Relaxed structures from a DFT study of Sb on Y's site in Y3Al5O12 (Ia-3d)

They can include metastable forms and reference structures, such as a clean host or a free molecule. Learned potentials proposed many of the starting structures, and made any amorphous part.

A periodic cell (Al20O48SbY11, charge +2), relaxed in r2SCAN:
80
Lattice="6.0052 6.0052 -6.0052 6.0052 6.0052 6.0052 6.0052 -6.0052 -6.0052" pbc="T T T"
O 11.829 0.556 -10.133
Al 10.533 -0.001 -9.01
Al 9.022 2.997 -8.999
O 13.209 2.272 -8.638
O 9.414 1.204 -8.402
Al 11.999 2.975 -7.504
O 8.417 3.378 -7.21
O 7.78 -0.368 -6.608
O 6.611 -4.226 -6.363
O 11.414 1.766 -6.369
O 12.604 4.203 -6.385
Al 9.002 -1.499 -6.006
Y 8.996 1.497 -6.009
Al 9.022 4.495 -5.98
Y 15.008 4.501 -6.009
Al 11.999 5.992 -6.002
O 6.599 1.801 -5.629
O 10.242 -0.373 -5.439
O 13.788 6.37 -5.406
O 7.813 5.628 -5.273
O 8.407 -2.648 -4.787
O 14.422 2.624 -4.808
O 9.608 3.36 -4.771
Y 6.019 -2.95 -4.529
Al 5.994 3.032 -4.513
Y 12.023 3 -4.501
O 6.366 -0.61 -4.226
O 12.405 0.593 -4.231
O 11.608 5.394 -4.211
O 8.618 1.226 -3.601
O 15.417 4.801 -3.616
O 9.194 7.128 -3.563
O 4.814 2.405 -3.366
O 7.203 3.743 -3.379
O 13.239 8.407 -3.374
Al 8.995 -2.983 -2.995
Y 4.5 0.003 -3.004
Al 7.493 0.001 -3.006
Y 10.51 0 -3.007
Al 8.998 2.981 -3.014
Sb 7.513 5.998 -3.004
Al 10.489 6.003 -3.004
Y 13.51 6.005 -3
O 4.814 -2.404 -2.648
O 10.781 2.431 -2.631
O 13.24 3.604 -2.637
O 8.618 -1.224 -2.411
O 2.642 1.223 -2.395
O 9.2 4.874 -2.447
O 5.819 5.447 -1.876
O 6.367 0.608 -1.784
O 11.607 6.615 -1.799
Y 6.016 2.946 -1.489
Al 12.019 3.001 -1.505
Y 12.021 9.005 -1.504
O 8.406 2.646 -1.224
O 3.64 3.401 -1.226
O 9.607 8.647 -1.242
O 7.811 6.38 -0.748
O 4.197 -0.362 -0.602
O 10.243 0.371 -0.57
O 11.376 4.226 -0.4
Y 2.992 1.517 -0.058
Al 9.003 1.497 -0.005
Y 8.999 4.489 0.049
Al 6.019 6.015 0.017
Al 11.998 6.016 -0.007
Al 9.022 7.512 -0.034
O 5.371 1.778 0.395
O 6.611 4.223 0.351
O 11.415 10.245 0.357
O 10.2 6.365 0.597
O 9.644 2.603 1.22
Al 6.013 3.004 1.5
O 8.648 4.781 2.389
O 4.775 3.572 2.627
Al 7.525 6.005 2.999
Al 9.021 9.012 2.988
O 6.398 5.41 4.224
Al 6.022 5.994 5.983

A periodic cell (Al20O48SbY11), relaxed in r2SCAN:
80
Lattice="6.0052 6.0052 -6.0052 6.0052 6.0052 6.0052 6.0052 -6.0052 -6.0052" pbc="T T T"
O 11.617 0.622 -10.246
Al 10.51 0.003 -9.013
O 13.241 2.452 -8.638
O 9.384 1.22 -8.409
Al 12.012 3.016 -7.506
O 8.413 3.37 -7.228
O 7.803 -0.366 -6.617
O 6.616 -4.214 -6.381
O 11.413 1.792 -6.382
O 12.621 4.225 -6.372
Al 9.019 -1.498 -6.013
Al 6.016 0.003 -6.01
Y 9.016 1.503 -6.01
Al 9.027 4.5 -6.019
Y 15.018 4.51 -6.013
O 6.619 1.79 -5.647
O 7.793 5.63 -5.452
O 10.23 -0.365 -5.404
O 13.809 6.38 -5.404
O 8.414 -2.627 -4.798
O 14.42 2.643 -4.794
O 9.623 3.377 -4.793
Y 6.02 -2.993 -4.508
Al 6.006 2.999 -4.517
Y 12.021 3.006 -4.508
O 6.385 -0.598 -4.223
O 12.383 0.614 -4.217
O 11.653 5.406 -4.223
O 8.65 1.215 -3.615
O 15.388 4.793 -3.612
O 9.419 7.243 -3.634
O 4.796 2.403 -3.378
O 7.236 3.576 -3.385
O 13.233 8.407 -3.377
Al 3.011 -2.999 -3.008
Al 9.02 -2.989 -3.009
Y 4.514 0.004 -3.006
Al 7.516 0.004 -3.007
Y 10.517 0.001 -3.008
Al 3.009 3.008 -3.007
Al 9.024 2.994 -3.006
Sb 7.509 5.996 -3.016
Al 10.524 6.011 -3.009
Y 13.519 6.01 -3.008
O 4.795 -2.393 -2.638
O 10.806 2.398 -2.637
O 13.232 3.612 -2.636
O 8.652 -1.205 -2.4
O 2.64 1.22 -2.407
O 9.42 4.775 -2.386
O 6.385 0.606 -1.792
O 5.614 5.385 -1.778
O 11.651 6.614 -1.79
Y 6.017 2.998 -1.504
Al 12.017 3.009 -1.504
Y 12.018 9.011 -1.51
O 8.412 2.636 -1.219
O 3.612 3.372 -1.222
O 9.621 8.638 -1.222
O 4.23 -0.365 -0.609
O 10.23 0.375 -0.613
O 7.794 6.38 -0.56
O 11.419 4.224 -0.37
Al 6.016 0.005 -0.003
Y 3.007 1.505 -0.007
Al 9.017 1.507 -0.004
Y 9.013 4.507 0
Al 6.01 6.01 0.008
Al 9.023 7.514 0.002
O 5.413 1.79 0.362
O 6.616 4.221 0.366
O 11.41 10.226 0.364
O 10.236 6.378 0.601
O 9.618 2.64 1.211
Al 6.014 3.005 1.496
O 8.645 4.795 2.395
O 4.8 3.613 2.627
Al 7.514 6.01 2.997
O 6.379 5.4 4.207
Al 6.009 6.009 5.986

A periodic cell (Al20O48SbY11, charge +1, atomic moments summing to 0.9 μB), relaxed in r2SCAN:
80
Lattice="6.0052 6.0052 -6.0052 6.0052 6.0052 6.0052 6.0052 -6.0052 -6.0052" pbc="T T T"
O 11.721 0.589 -10.188
Al 10.519 -0.001 -9.011
Al 9.016 2.998 -9.006
O 13.224 2.362 -8.637
O 9.394 1.208 -8.405
Al 12.004 2.992 -7.503
O 8.413 3.371 -7.219
O 7.788 -0.368 -6.611
O 6.61 -4.22 -6.372
O 11.408 1.778 -6.373
O 12.609 4.213 -6.378
Al 9.007 -1.499 -6.007
Y 9.001 1.5 -6.008
Al 9.018 4.496 -5.998
Y 15.009 4.502 -6.009
Al 12.005 5.999 -6.004
O 6.604 1.791 -5.637
O 10.234 -0.37 -5.422
O 7.796 5.629 -5.366
O 13.794 6.372 -5.405
O 8.407 -2.64 -4.792
O 14.418 2.632 -4.798
O 9.614 3.366 -4.784
Y 6.014 -2.973 -4.517
Al 5.998 3.012 -4.513
Y 12.02 3.002 -4.505
O 6.373 -0.607 -4.223
O 12.388 0.6 -4.223
O 11.627 5.398 -4.214
O 8.634 1.217 -3.607
O 15.398 4.796 -3.612
O 9.301 7.183 -3.597
O 4.801 2.4 -3.372
O 7.22 3.645 -3.38
O 13.232 8.404 -3.374
Al 9.003 -2.989 -2.999
Y 4.502 0 -3.006
Al 7.503 -0.001 -3.006
Y 10.511 -0.001 -3.005
Al 3.011 3.006 -3.011
Al 9.004 2.987 -3.012
Sb 7.511 6.002 -3.006
Al 10.501 6.004 -3.005
Y 13.512 6.004 -3.004
O 4.801 -2.402 -2.64
O 10.788 2.415 -2.636
O 13.233 3.605 -2.637
O 8.634 -1.217 -2.405
O 2.636 1.218 -2.399
O 9.301 4.825 -2.414
O 6.374 0.605 -1.788
O 5.715 5.414 -1.827
O 11.627 6.612 -1.797
Y 6.013 2.971 -1.498
Al 12.014 3.001 -1.506
Y 12.019 9.007 -1.502
O 8.407 2.638 -1.219
O 3.623 3.387 -1.222
O 9.613 8.642 -1.228
O 4.21 -0.369 -0.606
O 10.234 0.368 -0.589
O 7.796 6.38 -0.647
O 11.393 4.222 -0.388
Y 2.996 1.505 -0.034
Al 9.008 1.498 -0.003
Y 9.003 4.499 0.028
Al 6.013 6.011 0.012
Al 12.005 6.01 -0.007
Al 9.018 7.513 -0.014
O 5.388 1.782 0.381
O 6.61 4.218 0.36
O 11.407 10.232 0.363
O 10.215 6.372 0.6
O 9.627 2.617 1.217
Al 6.009 3.002 1.5
O 8.641 4.785 2.392
O 4.783 3.588 2.631
Al 7.514 6.005 3
O 6.382 5.403 4.216
Al 6.013 5.997 5.988

A periodic cell (Al20O48SbY11, charge +1, atomic moments summing to 0.9 μB), relaxed in r2SCAN:
80
Lattice="6.0052 6.0052 -6.0052 6.0052 6.0052 6.0052 6.0052 -6.0052 -6.0052" pbc="T T T"
O 11.715 0.567 -10.21
Al 10.516 -0.005 -9.016
O 13.216 2.408 -8.656
O 9.393 1.209 -8.416
Al 12 2.998 -7.518
O 8.403 3.371 -7.228
O 7.785 -0.367 -6.626
O 6.607 -4.227 -6.378
O 11.407 1.778 -6.39
O 12.599 4.216 -6.383
Al 9.005 -1.496 -6.023
Y 9.004 1.494 -6.028
Al 9.022 4.487 -6.013
Y 14.997 4.506 -6.028
O 6.601 1.791 -5.648
O 10.233 -0.368 -5.438
O 13.786 6.376 -5.418
O 7.791 5.609 -5.342
O 8.405 -2.635 -4.811
O 14.417 2.639 -4.806
O 9.612 3.36 -4.796
Y 6.015 -2.972 -4.517
Al 5.983 3.006 -4.531
Y 12.019 2.997 -4.516
O 6.369 -0.609 -4.233
O 12.375 0.604 -4.222
O 11.622 5.4 -4.225
O 8.623 1.219 -3.619
O 15.392 4.797 -3.623
O 9.292 7.178 -3.626
O 4.802 2.402 -3.375
O 7.215 3.67 -3.41
O 13.224 8.4 -3.382
Sb 7.503 5.902 -3.12
Al 8.983 -2.997 -3.008
Y 4.497 -0.001 -3.018
Al 7.495 -0.002 -3.013
Y 10.503 -0.009 -3.02
Al 9.013 2.974 -3.021
Al 15.016 3.009 -3.022
Al 10.495 6.012 -3.019
Y 13.507 6.003 -3.017
O 4.786 -2.396 -2.648
O 10.786 2.411 -2.642
O 13.228 3.603 -2.644
O 8.632 -1.211 -2.413
O 2.635 1.22 -2.409
O 9.296 4.817 -2.45
O 6.363 0.607 -1.798
O 5.717 5.395 -1.847
O 11.619 6.611 -1.807
Y 6.009 2.974 -1.498
Al 12.012 2.999 -1.512
Y 12.007 9.002 -1.52
O 8.398 2.642 -1.237
O 3.62 3.385 -1.234
O 9.604 8.635 -1.238
O 4.196 -0.362 -0.613
O 10.223 0.374 -0.604
O 7.791 6.372 -0.602
O 11.387 4.221 -0.398
Al 5.992 -0.006 -0.008
Al 11.992 -0.005 -0.04
Y 2.992 1.516 -0.043
Al 8.997 1.503 -0.015
Y 8.988 4.506 0.016
Al 6.023 6.015 -0.002
Al 12.001 6.008 -0.017
Al 9.011 7.508 -0.017
O 11.402 10.23 0.347
O 5.378 1.783 0.369
O 6.6 4.212 0.355
O 10.22 6.372 0.596
O 9.621 2.619 1.205
Al 6 2.999 1.492
O 8.635 4.787 2.381
O 4.772 3.584 2.62
Al 9.008 2.999 2.991
Al 7.51 6.008 2.99
O 6.383 5.404 4.211

A periodic cell (Al40O96SbY23, charge +2), relaxed in r2SCAN:
160
Lattice="0 0 -12.0104 0 12.0104 0 12.0104 0 0" pbc="T T T"
Al 8.999 1.501 -11.997
Al 3.003 4.505 -11.996
Al 3.012 10.499 -11.986
O 11.417 10.244 -11.65
O 5.363 1.772 -11.616
O 6.609 4.21 -11.636
O 0.61 7.806 -11.625
O 7.777 0.367 -11.397
O 4.214 5.636 -11.383
O 10.23 6.374 -11.405
O 1.807 11.63 -11.272
O 9.65 2.608 -10.78
O 2.397 3.353 -10.78
O 8.418 8.646 -10.795
O 3.596 9.37 -10.776
Al 6.013 2.99 -10.509
Y 0.015 3.054 -10.525
Y 6.016 8.998 -10.512
Al 12.001 9.035 -10.52
O 0.366 5.39 -10.226
O 6.366 6.62 -10.213
O 5.599 11.405 -10.213
O 11.825 0.553 -10.132
O 3.188 1.124 -9.562
O 8.645 4.785 -9.611
O 2.6 7.24 -9.596
O 9.415 10.806 -9.615
O 7.235 2.389 -9.376
O 4.769 3.543 -9.383
O 10.826 8.409 -9.369
O 1.195 9.754 -9.389
Al 4.484 0 -9.009
Y 7.507 0 -9.009
Al 10.529 0.001 -9.008
Al 2.987 3.024 -8.994
Al 9.022 3.003 -9.005
Al 1.484 6.007 -9.008
Y 4.495 6.007 -9.008
Al 7.51 6.006 -9.009
Y 10.501 6.006 -9.008
Al 2.99 8.988 -9.022
Al 9.022 9.008 -9.012
Sb 1.502 12.007 -9.008
O 1.197 2.266 -8.628
O 10.824 3.605 -8.647
O 4.77 8.468 -8.634
O 7.236 9.622 -8.641
O 3.192 10.884 -8.455
O 9.414 1.206 -8.403
O 2.601 4.774 -8.421
O 8.645 7.226 -8.406
O 11.822 11.456 -7.882
O 5.599 0.606 -7.804
O 6.365 5.392 -7.805
O 0.365 6.623 -7.791
Y 6.015 3.014 -7.505
Al 12.002 2.978 -7.497
Y 0.015 8.959 -7.49
Al 6.015 9.023 -7.508
O 3.596 2.642 -7.241
O 8.418 3.365 -7.222
O 2.396 8.658 -7.237
O 9.65 9.404 -7.236
O 1.807 0.38 -6.751
O 10.23 5.638 -6.611
O 4.214 6.376 -6.634
O 7.777 11.644 -6.62
O 11.418 1.768 -6.368
O 0.609 4.207 -6.391
O 6.609 7.801 -6.381
O 5.363 10.239 -6.401
Al 0.013 0.015 -5.986
Al 5.991 0.004 -6.006
Al 3.012 1.512 -6.033
Y 8.998 1.504 -5.996
Y 3.004 4.507 -5.994
Al 9.014 4.506 -6.004
Al 0 5.998 -6.002
Al 6.005 6.008 -6.008
Al 3.002 7.506 -6.021
Y 9.011 7.506 -6.006
Y 2.988 10.493 -5.956
Al 8.999 10.511 -6.019
O 0.607 10.24 -5.655
O 6.595 1.787 -5.644
O 5.395 4.22 -5.639
O 11.413 7.8 -5.632
O 10.243 11.637 -5.465
O 4.188 0.361 -5.405
O 7.793 5.639 -5.41
O 1.788 6.376 -5.414
O 2.393 2.617 -4.804
O 9.618 3.37 -4.789
O 3.6 8.635 -4.798
O 8.404 9.384 -4.799
Al 5.999 3.005 -4.503
Y 12.009 3.015 -4.503
Al 0 9.024 -4.504
Y 6.003 9.008 -4.504
O 0.403 0.588 -4.237
O 11.646 5.395 -4.219
O 5.632 6.613 -4.222
O 6.368 11.409 -4.224
O 8.648 1.204 -3.617
O 3.367 4.789 -3.614
O 9.381 7.225 -3.611
O 2.637 10.793 -3.619
O 4.783 2.398 -3.372
O 7.22 3.599 -3.37
O 1.215 8.415 -3.373
O 10.8 9.636 -3.373
Al 1.518 0.001 -3.004
Y 4.512 0.001 -3.002
Al 7.503 0.001 -3.003
Y 10.518 0.001 -3.003
Al 3.003 3.007 -3.011
Al 9.008 3.002 -3.001
Y 1.502 6.005 -3.004
Al 4.503 6.005 -3.004
Y 7.507 6.005 -3.004
Al 10.511 6.006 -3.003
Al 3.003 9.004 -2.996
Al 9.008 9.01 -3.006
O 10.8 2.375 -2.634
O 1.215 3.595 -2.633
O 7.22 8.412 -2.637
O 4.783 9.614 -2.635
O 2.637 1.217 -2.386
O 9.382 4.787 -2.396
O 3.367 7.221 -2.394
O 8.648 10.807 -2.389
O 6.368 0.603 -1.783
O 5.632 5.398 -1.785
O 11.646 6.616 -1.787
O 0.402 11.424 -1.771
Al 0 2.988 -1.502
Y 6.003 3.003 -1.503
Al 5.999 9.006 -1.504
Y 12.009 8.996 -1.505
O 8.405 2.628 -1.207
O 3.6 3.376 -1.209
O 9.618 8.641 -1.218
O 2.393 9.393 -1.204
O 1.788 5.636 -0.594
O 7.793 6.372 -0.598
O 4.189 11.65 -0.601
O 10.244 0.375 -0.541
O 0.606 1.772 -0.35
O 11.414 4.212 -0.374
O 5.395 7.791 -0.368
O 6.596 10.224 -0.363
Y 2.988 1.517 -0.05
Y 9.011 4.506 0
Al 0 6.013 -0.004
Al 6.005 6.003 0.001
Y 3.004 7.505 -0.013
Al 9.014 7.505 -0.003
Y 8.998 10.507 -0.012
Al 0.015 11.996 -0.021
Al 5.991 12.007 -0.001

A periodic cell (Al40O96SbY23), relaxed in r2SCAN:
160
Lattice="0 0 -12.0104 0 12.0104 0 12.0104 0 0" pbc="T T T"
O 5.404 1.788 -11.644
O 6.611 4.218 -11.642
O 0.603 7.793 -11.645
O 11.403 10.223 -11.64
O 7.795 0.368 -11.406
O 4.219 5.636 -11.408
O 10.223 6.376 -11.406
O 1.78 11.637 -11.442
O 9.611 2.633 -10.796
O 2.398 3.374 -10.798
O 8.404 8.638 -10.795
O 3.609 9.379 -10.796
Y 0.002 3.007 -10.511
Al 6.005 3.003 -10.51
Y 6.01 9.007 -10.508
Al 12.003 9.002 -10.513
O 11.623 0.613 -10.233
O 0.37 5.403 -10.222
O 6.376 6.61 -10.224
O 5.637 11.404 -10.224
O 3.395 1.227 -9.631
O 8.639 4.79 -9.613
O 2.639 7.217 -9.615
O 9.375 10.795 -9.613
O 7.219 2.396 -9.378
O 4.793 3.613 -9.376
O 10.793 8.403 -9.374
O 1.221 9.582 -9.382
Al 4.506 0.001 -9.009
Al 10.505 -0.001 -9.008
Al 3.006 3.01 -9.008
Al 9.005 3.002 -9.01
Al 1.505 6.004 -9.007
Y 4.508 6.003 -9.008
Al 7.508 6.005 -9.008
Y 10.507 6.003 -9.008
Al 3.009 8.999 -9.008
Al 9.006 9.008 -9.006
Sb 1.499 11.997 -9.013
Y 7.504 12.009 -9.009
O 1.221 2.441 -8.638
O 10.791 3.607 -8.639
O 4.792 8.396 -8.64
O 7.219 9.612 -8.639
O 9.375 1.214 -8.404
O 2.642 4.795 -8.4
O 8.64 7.219 -8.403
O 3.394 10.783 -8.392
O 5.637 0.604 -7.793
O 6.376 5.4 -7.792
O 0.37 6.609 -7.793
O 11.623 11.391 -7.785
Y 6.009 3.002 -7.508
Al 12.005 3.008 -7.504
Y 0.002 9.005 -7.504
Al 6.005 9.006 -7.507
O 3.611 2.631 -7.221
O 8.403 3.371 -7.221
O 2.399 8.635 -7.221
O 9.612 9.374 -7.219
O 1.781 0.372 -6.568
O 10.223 5.635 -6.61
O 4.219 6.374 -6.609
O 7.795 11.64 -6.611
O 11.403 1.785 -6.378
O 0.602 4.217 -6.369
O 6.611 7.792 -6.375
O 5.403 10.221 -6.373
Al 3.009 1.505 -5.999
Y 9.004 1.501 -6.005
Y 3.001 4.505 -6.007
Al 9.008 4.502 -6.005
Al 0.001 6.003 -6.004
Al 6.007 6.005 -6.005
Al 3.005 7.506 -6.003
Y 9.006 7.507 -6.005
Y 3.001 10.51 -6.003
Al 9.008 10.508 -6.005
Al -0.001 12.009 -5.996
Al 6.008 12.008 -6.006
O 6.611 1.787 -5.637
O 5.4 4.217 -5.638
O 11.406 7.789 -5.638
O 0.603 10.219 -5.635
O 4.222 0.369 -5.401
O 7.794 5.635 -5.4
O 1.788 6.375 -5.401
O 10.223 11.642 -5.398
O 2.4 2.639 -4.79
O 9.614 3.37 -4.79
O 3.606 8.64 -4.789
O 8.402 9.376 -4.79
Y 0.002 3.001 -4.501
Al 6.006 3.002 -4.505
Y 6.005 9.008 -4.505
Al 12.008 9.004 -4.504
O 0.361 0.608 -4.214
O 11.642 5.399 -4.217
O 5.637 6.609 -4.218
O 6.375 11.405 -4.218
O 8.638 1.215 -3.607
O 3.371 4.791 -3.608
O 9.377 7.219 -3.608
O 2.632 10.796 -3.605
O 4.79 2.398 -3.373
O 7.22 3.607 -3.373
O 1.214 8.4 -3.373
O 10.794 9.61 -3.373
Al 1.496 0 -3.004
Y 4.507 0.001 -3.003
Al 7.506 -0.001 -3.003
Y 10.508 0 -3.002
Al 3.002 3.002 -3.004
Al 9.007 3.003 -3.002
Y 1.501 6.003 -3.004
Al 4.505 6.004 -3.003
Y 7.506 6.004 -3.003
Al 10.51 6.005 -3.002
Al 3.002 9.006 -3.002
Al 9.007 9.007 -3.003
O 10.794 2.4 -2.632
O 1.214 3.607 -2.632
O 7.22 8.401 -2.634
O 4.79 9.612 -2.632
O 2.632 1.213 -2.401
O 9.376 4.791 -2.398
O 3.371 7.218 -2.399
O 8.638 10.794 -2.399
O 6.375 0.604 -1.788
O 5.637 5.4 -1.788
O 11.642 6.61 -1.788
O 0.362 11.402 -1.792
Y 6.005 3.001 -1.501
Al 12.008 3.004 -1.5
Y 0.001 9.008 -1.506
Al 6.006 9.006 -1.501
O 8.402 2.633 -1.216
O 3.608 3.371 -1.219
O 9.614 8.639 -1.216
O 2.401 9.371 -1.215
O 10.221 0.368 -0.61
O 1.789 5.635 -0.606
O 7.794 6.374 -0.606
O 4.222 11.642 -0.604
O 0.604 1.788 -0.37
O 11.407 4.221 -0.368
O 5.4 7.793 -0.368
O 6.61 10.222 -0.369
Al 6.008 0.001 0
Al 12.006 0.001 -0.011
Y 3.004 1.504 -0.004
Al 9.008 1.501 -0.001
Al 3.006 4.502 -0.004
Y 9.008 4.502 0.001
Al 0.001 6.006 -0.001
Al 6.006 6.005 -0.001
Y 3.001 7.502 -0.002
Al 9.008 7.507 -0.001
Al 3.009 10.506 -0.007
Y 9.005 10.509 -0.002

A periodic cell (Al40O96SbY23, charge +1, atomic moments summing to 0.9 μB), relaxed in r2SCAN:
160
Lattice="0 0 -12.0104 0 12.0104 0 12.0104 0 0" pbc="T T T"
Al 9.002 1.5 -12.003
Al 3.005 4.504 -12.004
Al 3.01 10.5 -12.005
O 5.382 1.78 -11.627
O 6.61 4.214 -11.637
O 0.607 7.795 -11.638
O 11.409 10.231 -11.646
O 7.785 0.366 -11.401
O 4.218 5.634 -11.393
O 10.225 6.372 -11.406
O 1.789 11.63 -11.369
O 9.631 2.619 -10.788
O 2.398 3.362 -10.79
O 8.412 8.641 -10.797
O 3.604 9.373 -10.788
Y 0.008 3.035 -10.515
Al 6.011 2.996 -10.508
Y 6.013 8.998 -10.513
Al 12.003 9.014 -10.519
O 11.715 0.589 -10.187
O 0.369 5.396 -10.224
O 6.373 6.614 -10.218
O 5.619 11.403 -10.218
O 3.298 1.179 -9.598
O 8.644 4.788 -9.613
O 2.624 7.224 -9.607
O 9.394 10.8 -9.616
O 7.228 2.392 -9.374
O 4.782 3.576 -9.377
O 10.806 8.405 -9.376
O 1.213 9.65 -9.388
Sb 1.501 -0.001 -9.009
Al 4.499 0 -9.008
Y 7.506 -0.001 -9.009
Al 10.514 0 -9.008
Al 2.997 3.02 -8.999
Al 9.014 3.003 -9.006
Al 1.495 6.005 -9.008
Y 4.506 6.005 -9.008
Al 7.511 6.005 -9.008
Y 10.508 6.006 -9.008
Al 2.997 8.991 -9.017
Al 9.014 9.008 -9.01
O 1.214 2.362 -8.628
O 10.806 3.606 -8.64
O 4.782 8.434 -8.639
O 7.228 9.618 -8.642
O 9.393 1.21 -8.401
O 2.624 4.786 -8.409
O 8.643 7.223 -8.403
O 3.298 10.832 -8.419
O 5.62 0.607 -7.798
O 6.373 5.397 -7.798
O 0.37 6.615 -7.792
O 11.715 11.42 -7.829
Y 6.013 3.012 -7.504
Al 12.003 2.997 -7.497
Y 0.008 8.976 -7.501
Al 6.012 9.015 -7.509
O 3.604 2.637 -7.229
O 8.411 3.369 -7.219
O 2.398 8.649 -7.226
O 9.631 9.391 -7.228
O 1.789 0.379 -6.647
O 10.226 5.639 -6.61
O 4.218 6.377 -6.623
O 7.785 11.644 -6.616
O 11.409 1.779 -6.371
O 0.607 4.215 -6.378
O 6.61 7.797 -6.38
O 5.382 10.23 -6.389
Al 0.006 0.009 -5.988
Al 5.999 0.002 -6.005
Al 3.01 1.511 -6.011
Y 9 1.505 -5.996
Y 3.005 4.508 -5.997
Al 9.012 4.506 -6.003
Al 0 6.003 -6.002
Al 6.005 6.007 -6.007
Al 3.005 7.506 -6.013
Y 9.007 7.509 -6.004
Y 2.995 10.504 -5.973
Al 9.002 10.511 -6.013
O 6.602 1.789 -5.639
O 5.397 4.22 -5.636
O 11.408 7.795 -5.634
O 0.605 10.229 -5.646
O 4.207 0.368 -5.402
O 7.793 5.638 -5.404
O 1.788 6.376 -5.407
O 10.232 11.641 -5.432
O 2.396 2.63 -4.793
O 9.616 3.372 -4.788
O 3.605 8.636 -4.793
O 8.403 9.382 -4.794
Al 6.001 3.005 -4.502
Y 12.008 3.011 -4.5
Y 6.006 9.006 -4.506
Al 12.008 9.015 -4.504
O 0.379 0.599 -4.222
O 11.644 5.399 -4.217
O 5.635 6.611 -4.22
O 6.37 11.405 -4.22
O 8.641 1.21 -3.611
O 3.369 4.791 -3.609
O 9.378 7.222 -3.61
O 2.633 10.794 -3.612
O 4.787 2.398 -3.369
O 7.22 3.604 -3.37
O 1.214 8.408 -3.374
O 10.795 9.625 -3.374
Al 1.507 0 -3.003
Y 4.505 0 -3.003
Al 7.503 0 -3.003
Y 10.507 0.001 -3.002
Al 3.003 3.006 -3.005
Al 9.008 3.002 -3.001
Y 1.501 6.005 -3.003
Al 4.504 6.005 -3.003
Y 7.506 6.005 -3.003
Al 10.509 6.005 -3.003
Al 3.003 9.005 -3
Al 9.008 9.009 -3.004
O 10.795 2.386 -2.631
O 1.214 3.601 -2.632
O 7.22 8.406 -2.636
O 4.788 9.613 -2.636
O 2.633 1.216 -2.393
O 9.378 4.788 -2.397
O 3.369 7.219 -2.398
O 8.64 10.8 -2.394
O 6.37 0.606 -1.786
O 5.634 5.399 -1.786
O 11.644 6.611 -1.789
O 0.378 11.412 -1.784
Y 6.007 3.005 -1.499
Al 12.009 2.996 -1.502
Al 6.002 9.005 -1.504
Y 12.008 8.999 -1.506
O 8.404 2.629 -1.212
O 3.605 3.374 -1.213
O 9.616 8.638 -1.218
O 2.396 9.38 -1.213
O 10.231 0.37 -0.574
O 1.789 5.634 -0.6
O 7.793 6.372 -0.602
O 4.207 11.643 -0.603
O 0.604 1.782 -0.36
O 11.408 4.215 -0.371
O 5.397 7.79 -0.37
O 6.602 10.222 -0.367
Y 2.994 1.507 -0.032
Y 9.007 4.501 -0.002
Al 0 6.008 -0.004
Al 6.006 6.004 0.001
Y 3.005 7.502 -0.009
Al 9.012 7.504 -0.003
Y 9 10.506 -0.01
Al 0.006 12.001 -0.017
Al 5.999 12.009 -0.001
